Relaxed structures: WN

In WN at 8 GPa, every W atom was replaced by V, Mo or Ta. Each began in the structure of WN, and the atoms and the lattice relaxed at 8 GPa within its symmetry.

VN (P63mc), at 8 GPa, relaxed in PBE:
{"group": "P6_3mc", "cell": {"a": 2.959, "c": 5.458}, "sites": [["N", "2b", "1/3", "2/3", 0.0182], ["V", "2b", "1/3", "2/3", 0.3568]]}

MoN (P63mc), at 8 GPa, relaxed in PBE:
{"group": "P6_3mc", "cell": {"a": 2.916, "c": 6.245}, "sites": [["Mo", "2b", "1/3", "2/3", 0.3452], ["N", "2b", "1/3", "2/3", 0.0298]]}

TaN (P63mc), at 8 GPa, relaxed in PBE:
{"group": "P6_3mc", "cell": {"a": 3.108, "c": 6.085}, "sites": [["N", "2b", "1/3", "2/3", 0.0263], ["Ta", "2b", "1/3", "2/3", 0.3487]]}
